Relaxed structures: MgCd3SeTe3

Shear strain was applied to MgCd3SeTe3 between [11-20] and [0001]. The strain is the decrease of the right angle between them, in hundredths of a radian. Indices refer to the conventional cell of the ordered crystal (R3m). Only the atoms relaxed in the strained cells.

MgCd3SeTe3 (R3m), relaxed in HSE06 (our DFT code):
{"group": "R3m", "cell": {"a": 4.54, "c": 44.506}, "sites": [["Cd", "3a", 0, 0, 0.5019], ["Cd", "3a", 0, 0, 0.7487], ["Cd", "3a", 0, 0, 0.9953], ["Mg", "3a", 0, 0, 0.2544], ["Se", "3a", 0, 0, 0.9353], ["Te", "3a", 0, 0, 0.1914], ["Te", "3a", 0, 0, 0.4381], ["Te", "3a", 0, 0, 0.6849]]}

MgCd3SeTe3 (R3m), relaxed in GAM (VASP):
{"group": "R3m", "cell": {"a": 4.657, "c": 45.703}, "sites": [["Cd", "3a", 0, 0, 0.5022], ["Cd", "3a", 0, 0, 0.7487], ["Cd", "3a", 0, 0, 0.9952], ["Mg", "3a", 0, 0, 0.2541], ["Se", "3a", 0, 0, 0.935], ["Te", "3a", 0, 0, 0.1919], ["Te", "3a", 0, 0, 0.4383], ["Te", "3a", 0, 0, 0.6848]]}

MgCd3SeTe3 (R3m), relaxed in r2SCAN+D4 (our DFT code):
{"group": "R3m", "cell": {"a": 4.517, "c": 44.305}, "sites": [["Cd", "3a", 0, 0, 0.5018], ["Cd", "3a", 0, 0, 0.7486], ["Cd", "3a", 0, 0, 0.9951], ["Mg", "3a", 0, 0, 0.2546], ["Se", "3a", 0, 0, 0.9351], ["Te", "3a", 0, 0, 0.1916], ["Te", "3a", 0, 0, 0.4382], ["Te", "3a", 0, 0, 0.6849]]}

MgCd3SeTe3 (R3m), +1.2% shear strain between [11-20] and [0001], relaxed in HSE06 (our DFT code):
8
Lattice="-2.2702 -0.0137 3.9321 -4.5404 -0.0273 0 2.1815 -14.8219 -1.3107" pbc="T T T"
Mg -0.072 -11.321 0
Te -0.046 -8.52 0
Cd -2.32 -7.514 1.311
Te -2.294 -4.678 1.311
Cd -4.63 -14.652 2.621
Se -4.612 -11.984 2.621
Cd -4.568 -3.678 2.621
Te -4.538 -0.84 2.621

MgCd3SeTe3 (R3m), +1.2% shear strain between [11-20] and [0001], relaxed in PBEsol (our DFT code):
8
Lattice="-2.2517 -0.0135 3.9001 -4.5035 -0.027 0 2.1638 -14.647 -1.3" pbc="T T T"
Mg -0.073 -11.204 0
Te -0.044 -8.41 0
Cd -2.299 -7.421 1.3
Te -2.275 -4.618 1.3
Cd -4.593 -14.484 2.6
Se -4.575 -11.841 2.6
Cd -4.531 -3.636 2.6
Te -4.502 -0.83 2.6

MgCd3SeTe3 (R3m), +1.2% shear strain between [11-20] and [0001], relaxed in r2SCAN (our DFT code):
8
Lattice="-2.268 -0.0137 3.9284 -4.5361 -0.0273 0 2.1794 -14.8164 -1.3095" pbc="T T T"
Mg -0.071 -11.323 0
Te -0.047 -8.52 0
Cd -2.319 -7.51 1.31
Te -2.292 -4.677 1.309
Cd -4.624 -14.644 2.619
Se -4.607 -11.977 2.619
Cd -4.564 -3.674 2.619
Te -4.532 -0.84 2.619

MgCd3SeTe3 (R3m), +1.2% shear strain between [11-20] and [0001], relaxed in r2SCAN+D4 (our DFT code):
8
Lattice="-2.2586 -0.0136 3.912 -4.5172 -0.0272 0 2.1703 -14.7549 -1.304" pbc="T T T"
Mg -0.071 -11.279 0
Te -0.048 -8.488 0
Cd -2.311 -7.479 1.304
Te -2.282 -4.659 1.304
Cd -4.605 -14.58 2.608
Se -4.587 -11.922 2.608
Cd -4.545 -3.659 2.608
Te -4.513 -0.836 2.608

MgCd3SeTe3 (R3m), +2.4% shear strain between [11-20] and [0001], relaxed in HSE06 (our DFT code):
8
Lattice="-2.2702 -0.0273 3.9321 -4.5404 -0.0547 0 2.0928 -14.8082 -1.3107" pbc="T T T"
Mg -0.143 -11.321 0
Te -0.093 -8.52 0
Cd -2.37 -7.527 1.311
Te -2.317 -4.692 1.311
Cd -4.719 -14.68 2.621
Se -4.683 -12.011 2.621
Cd -4.595 -3.705 2.621
Te -4.535 -0.868 2.621

MgCd3SeTe3 (R3m), +2.4% shear strain between [11-20] and [0001], relaxed in PBEsol (our DFT code):
8
Lattice="-2.2517 -0.027 3.9001 -4.5035 -0.054 0 2.0758 -14.6335 -1.3" pbc="T T T"
Mg -0.145 -11.204 0
Te -0.088 -8.41 0.001
Cd -2.347 -7.434 1.301
Te -2.298 -4.631 1.3
Cd -4.682 -14.511 2.6
Se -4.647 -11.868 2.6
Cd -4.558 -3.663 2.6
Te -4.499 -0.857 2.6

MgCd3SeTe3 (R3m), +2.4% shear strain between [11-20] and [0001], relaxed in r2SCAN (our DFT code):
8
Lattice="-2.268 -0.0273 3.9284 -4.5361 -0.0547 0 2.0908 -14.8027 -1.3095" pbc="T T T"
Mg -0.142 -11.323 0
Te -0.095 -8.52 0.001
Cd -2.371 -7.523 1.31
Te -2.315 -4.691 1.309
Cd -4.713 -14.671 2.619
Se -4.678 -12.004 2.618
Cd -4.591 -3.702 2.619
Te -4.529 -0.867 2.619

MgCd3SeTe3 (R3m), +2.4% shear strain between [11-20] and [0001], relaxed in r2SCAN+D4 (our DFT code):
8
Lattice="-2.2586 -0.0272 3.912 -4.5172 -0.0544 0 2.0821 -14.7413 -1.304" pbc="T T T"
Mg -0.142 -11.279 0
Te -0.095 -8.488 0.001
Cd -2.362 -7.492 1.305
Te -2.306 -4.673 1.304
Cd -4.692 -14.607 2.608
Se -4.657 -11.949 2.607
Cd -4.573 -3.686 2.608
Te -4.508 -0.864 2.608

MgCd3SeTe3 (R3m), +3.6% shear strain between [11-20] and [0001], relaxed in HSE06 (our DFT code):
8
Lattice="-2.2702 -0.041 3.9321 -4.5404 -0.082 0 2.0041 -14.7945 -1.3107" pbc="T T T"
Mg -0.215 -11.321 -0.001
Te -0.139 -8.52 0.001
Cd -2.42 -7.541 1.312
Te -2.341 -4.706 1.311
Cd -4.808 -14.707 2.621
Se -4.755 -12.039 2.62
Cd -4.622 -3.733 2.622
Te -4.533 -0.895 2.621

MgCd3SeTe3 (R3m), +3.6% shear strain between [11-20] and [0001], relaxed in PBEsol (our DFT code):
8
Lattice="-2.2517 -0.0405 3.9001 -4.5035 -0.0811 0 1.9878 -14.62 -1.3" pbc="T T T"
Mg -0.218 -11.203 -0.001
Te -0.131 -8.41 0.002
Cd -2.395 -7.447 1.302
Te -2.321 -4.645 1.3
Cd -4.772 -14.538 2.6
Se -4.719 -11.895 2.599
Cd -4.585 -3.69 2.6
Te -4.497 -0.885 2.6

MgCd3SeTe3 (R3m), +3.6% shear strain between [11-20] and [0001], relaxed in r2SCAN (our DFT code):
8
Lattice="-2.268 -0.041 3.9284 -4.5361 -0.082 0 2.0022 -14.789 -1.3095" pbc="T T T"
Mg -0.214 -11.323 -0.001
Te -0.142 -8.52 0.001
Cd -2.422 -7.537 1.311
Te -2.339 -4.705 1.309
Cd -4.801 -14.698 2.618
Se -4.749 -12.032 2.618
Cd -4.619 -3.729 2.619
Te -4.525 -0.895 2.618

MgCd3SeTe3 (R3m), +3.6% shear strain between [11-20] and [0001], relaxed in GAM (VASP):
8
Lattice="-2.328 -0.0421 4.0323 -4.6561 -0.0842 0 2.0552 -15.1905 -1.3441" pbc="T T T"
Mg -0.217 -11.611 0
Te -0.15 -8.768 0.003
Cd -2.486 -7.758 1.347
Te -2.402 -4.837 1.343
Cd -4.924 -15.097 2.687
Se -4.877 -12.346 2.687
Cd -4.737 -3.832 2.687
Te -4.647 -0.912 2.687

MgCd3SeTe3 (R3m), +3.6% shear strain between [11-20] and [0001], relaxed in r2SCAN+D4 (our DFT code):
8
Lattice="-2.2586 -0.0408 3.912 -4.5172 -0.0817 0 1.9939 -14.7277 -1.304" pbc="T T T"
Mg -0.213 -11.279 -0.001
Te -0.143 -8.488 0.001
Cd -2.414 -7.506 1.305
Te -2.329 -4.686 1.304
Cd -4.779 -14.634 2.608
Se -4.727 -11.977 2.607
Cd -4.601 -3.713 2.608
Te -4.504 -0.891 2.608
